Relaxed structures: ZnS

One point defect at a time was put into ZnS: S vacancy (site 2 of 3); S interstitial; Zn interstitial. The perfect cell has 36 atoms. Its lattice was held, and the atoms relaxed.

A neutral S interstitial in ZnS (P63mc), 36-atom cell, relaxed in PBE (GPAW):
37
Lattice="0 6.6604 0 -5.7681 -3.3302 0 0 0 18.8647" pbc="T T T"
Zn -3.894 -0.013 0.046
Zn -0.034 -0.016 0.013
Zn -1.961 3.329 0.014
S -3.859 -0.012 2.372
S -1.937 3.318 2.358
S -0.014 6.643 2.357
Zn -3.859 2.209 3.109
Zn -0.012 2.205 3.097
Zn -1.936 5.535 3.11
S -5.732 -1.116 5.426
S -3.838 2.183 5.443
S -1.931 5.54 5.446
Zn -1.875 1.115 6.161
Zn -3.838 4.389 6.194
Zn -0.019 4.432 6.189
S -1.804 1.117 8.487
S -3.829 4.334 8.538
S -0.013 4.407 8.522
Zn -3.808 -0.079 8.984
Zn -5.742 3.253 9.396
Zn -1.898 3.303 9.386
S -3.263 0.596 11.073
S -5.673 3.267 11.773
S -1.9 3.491 11.765
Zn -1.589 1.316 12.568
S -4.189 -0.186 12.729
Zn -3.835 4.202 12.763
Zn -0.22 4.586 12.848
S -1.944 1.129 14.918
S -3.906 4.363 15.112
S -0.126 4.476 15.167
Zn -2.042 -1.058 15.809
Zn -3.878 2.155 15.809
Zn -0.071 2.201 15.802
S -1.979 -1.099 18.144
S -3.873 2.193 18.143
S -0.042 2.207 18.136
